Tetragonal Sc2MnRh5C2 from first principles

The starting structure is that of Sc2FeRh5B2 (P4/mbm), with Fe replaced by Mn, and B replaced by C.

VASP relaxed the atoms and the lattice in PBE, with PBE PAW potentials (C, Sc_sv, Mn_pv, Rh_pv), a 520 eV cutoff, Gaussian smearing of 0.1 eV and 3×3×9 k-points along the computed cell's own vectors. The spins are collinear and spin–orbit coupling is left out, so no moment has an orbital part. An atom's moment is the part within a sphere round it, so the atoms' moments needn't add up to the cell's. In a test, such moments on V to Ni lay typically 0.2 to 0.4 μB from measured ordered moments. In a test, a search of spin orders like the one below ended with antiparallel spins for three in four known antiferromagnets, and with parallel ones for seven in eight ferromagnets.

Computing times, on virtual CPUs of a shared Intel Xeon server
Method | k-points | Work | Runs | Total CPU time
PBE (VASP) | 3×3×9 | 1 cell of 20 atoms, relaxed | 4 | 86 min
A total includes any relaxation, mostly from another method's geometry, and further runs for band edges, spin states, other properties or references, whose cells and meshes can differ.

The PBE formation energy is against the pure elements, each relaxed by the same method, and has no fitted corrections. In a test on known compounds, such values lay typically 0.05 eV per atom from measured enthalpies, and over 0.18 in one case of ten. It doesn't show whether the crystal is stable against other compounds.

Net spin moment of the 20-atom cell: PBE gives 8.87 μB
Formation energy: PBE gives −0.340 eV/atom
Volume: PBE gives 13.23 Å³ per atom

In PBE the state given has parallel spins, and no gap or one of under 0.1 eV. Its spins started with sizes of 4 μB on Mn. The crystal was first relaxed from a start with parallel spins, and one other pattern of signs was then tried at that geometry. The first state is the one given. The other had antiparallel spins that cancel, and lay 31 meV per atom of Mn above it. An order that wasn't tried may lie lower. The relaxation kept the symmetry of the atoms and their starting spins. Any distortions of under 0.02 Å were then averaged out.

The crystal is tetragonal (P4/mbm). Its 20-atom cell in fractional coordinates:
a, b, c = 9.228, 9.228, 3.106 Å; α, β, γ = 90°, 90°, 90°
C 0.6231 0.1231 0
C 0.1231 0.3769 0
C 0.8769 0.6231 0
C 0.3769 0.8769 0
Sc 0.8225 0.3225 0
Sc 0.3225 0.1775 0
Sc 0.6775 0.8225 0
Sc 0.1775 0.6775 0
Mn 0 0 0
Mn 0.5 0.5 0
Rh 0.0707 0.2216 0.5
Rh 0.2216 0.9293 0.5
Rh 0.7784 0.0707 0.5
Rh 0.9293 0.7784 0.5
Rh 0.4293 0.7216 0.5
Rh 0.5707 0.2784 0.5
Rh 0.7216 0.5707 0.5
Rh 0.2784 0.4293 0.5
Rh 0.5 0 0.5
Rh 0 0.5 0.5

Spin moments in μB, in the same order of atoms:
PBE: 0.02 0.02 0.02 0.02 −0.05 −0.05 −0.05 −0.05 3.70 3.70 0.16 0.16 0.16 0.16 0.16 0.16 0.16 0.16 0.06 0.06